Computed properties of Cs2TlInO4 (P2/m)

Cs2TlInO4 was modelled from Rb2TlInO4 (P2/m) by replacing Rb by Cs.

Method
Our DFT code relaxed the cell in r2SCAN, with our DFT code's soft PAW datasets, plane waves to 500 eV, Gaussian smearing of 0.02 eV. That geometry also served for the hybrid HSE06 (our DFT code). A copy was also relaxed with PBEsol (our DFT code).

Computing times, on virtual CPUs of a shared AMD EPYC server
Method | k-points | One run
r2SCAN (our DFT code) | 4×7×4 | 36 s on 1 CPU
PBEsol (our DFT code) | 4×7×4 | 20 s on 1 CPU
TASK (VASP) | 4×7×4 | not given
r2SCAN50 (VASP) | 3×4×2 | not given
HSE06 (our DFT code) | 3×4×2 | 30 s on 1 CPU
One run is the wall time to compute the 8-atom cell from scratch, at fixed geometry with those k-points, plus any analysis of its bands, orbitals and charges, which differs between methods.

Spin-orbit coupling is left out of the properties listed below, though the crystal holds Tl.

Structure
The crystal is monoclinic (P2/m). Its primitive cell in extended XYZ format, in Å:
8
Lattice="-1.7917 5.7723 0 0 0 3.4816 7.0003 0.0671 0" pbc="T T T"
O 4.251 1.396 0
O 0.958 4.443 0
O 1.819 1.689 1.741
O 3.39 4.151 1.741
Cs 0 0 0
Cs -0.896 2.886 1.741
In 2.604 2.92 0
Tl 3.5 0.034 1.741

Stability
At 0 K, r2SCAN finds no imaginary vibration at the zone centre.

Properties
Band gap (eV): r2SCAN gives 1.73, HSE06 gives 2.49, PBEsol gives 1.38
Formation energy (eV/atom): r2SCAN gives −1.340, PBEsol gives −1.248
Volume per atom (Å³): r2SCAN gives 17.64, PBEsol gives 17.29
Mean static permittivity: r2SCAN gives 15.0, PBEsol gives 16.1
Bulk modulus (GPa): PBEsol gives 86
Harmonic-mean electron mass (m_e): r2SCAN gives 0.319, PBEsol gives 0.286

In r2SCAN the gap is indirect; the valence edge is mainly O p. r2SCAN50 typically makes a semiconductor's gap 2.2 eV too wide. The hybrid r2SCAN50 in the program VASP disagrees on the band gap, giving 5.38 eV.